Relaxed structures: CdHg3Te4

One point defect at a time was put into CdHg3Te4: Te vacancy; Hg vacancy; Cd vacancy. The perfect cell has 32 atoms. Its lattice was held, and the atoms relaxed.

A neutral Te vacancy in CdHg3Te4 (P-43m), 32-atom cell, relaxed in r2SCAN (VASP):
{"group": "R3m", "cell": {"a": 18.595, "c": 11.387}, "sites": [["Cd", "3a", 0, 0, 0.9391], ["Cd", "9b", 0.0008, 0.5004, 0.9896], ["Hg", "9b", 0.0852, 0.1705, 0.6666], ["Hg", "9b", 0.112, 0.056, 0.3317], ["Hg", "18c", 0, 0.2554, 0.011], ["Te", "9b", 0.0862, 0.1725, 0.9183], ["Te", "9b", 0.1639, 0.0819, 0.5801], ["Te", "9b", 0.1681, 0.3361, 0.5783], ["Te", "18c", 0.0963, 0.4257, 0.9252]]}

A neutral Te vacancy in CdHg3Te4 (P-43m), 32-atom cell, relaxed in PBEsol (Quantum ESPRESSO):
{"group": "R3m", "cell": {"a": 18.446, "c": 11.296}, "sites": [["Cd", "3a", 0, 0, 0.9395], ["Cd", "9b", 0.0012, 0.5006, 0.9901], ["Hg", "9b", 0.085, 0.17, 0.6655], ["Hg", "9b", 0.1115, 0.0557, 0.3306], ["Hg", "18c", 0.0005, 0.2552, 0.0113], ["Te", "9b", 0.0865, 0.173, 0.9175], ["Te", "9b", 0.1644, 0.0822, 0.579], ["Te", "9b", 0.1682, 0.3364, 0.5786], ["Te", "18c", 0.0974, 0.4262, 0.9265]]}

A neutral Hg vacancy in CdHg3Te4 (P-43m), 32-atom cell, relaxed in r2SCAN (VASP):
{"group": "I-42m", "cell": {"a": 13.149, "c": 13.149}, "sites": [["Cd", "8i", 0.2469, 0.2469, 0.5049], ["Hg", "2a", 0, 0, 0], ["Hg", "4c", 0, 0.5, 0], ["Hg", "16j", 0.0084, 0.2441, 0.7443], ["Te", "8i", 0.1146, 0.1146, 0.6122], ["Te", "8i", 0.1255, 0.1255, 0.127], ["Te", "16j", 0.1255, 0.3736, 0.3741]]}

A neutral Hg vacancy in CdHg3Te4 (P-43m), 32-atom cell, relaxed in PBEsol (Quantum ESPRESSO):
{"group": "I-42m", "cell": {"a": 13.044, "c": 13.044}, "sites": [["Cd", "8i", 0.2459, 0.2459, 0.0048], ["Hg", "2b", 0, 0, 0.5], ["Hg", "4c", 0, 0.5, 0], ["Hg", "16j", 0.0072, 0.2435, 0.2433], ["Te", "8i", 0.112, 0.112, 0.1095], ["Te", "8i", 0.1259, 0.1259, 0.6268], ["Te", "16j", 0.126, 0.3737, 0.3737]]}

A neutral Cd vacancy in CdHg3Te4 (P-43m), 32-atom cell, relaxed in r2SCAN (VASP):
{"group": "I-43m", "cell": {"a": 13.149}, "sites": [["Cd", "6b", 0, 0, 0.5], ["Hg", "24g", 0.0076, 0.2448, 0.7552], ["Te", "8c", 0.1133, 0.1133, 0.8867], ["Te", "24g", 0.1255, 0.1255, 0.3735]]}

A neutral Cd vacancy in CdHg3Te4 (P-43m), 32-atom cell, relaxed in PBEsol (Quantum ESPRESSO):
{"group": "I-43m", "cell": {"a": 13.044}, "sites": [["Cd", "6b", 0, 0, 0.5], ["Hg", "24g", 0.0061, 0.2438, 0.7562], ["Te", "8c", 0.1104, 0.1104, 0.8896], ["Te", "24g", 0.1258, 0.3738, 0.6262]]}
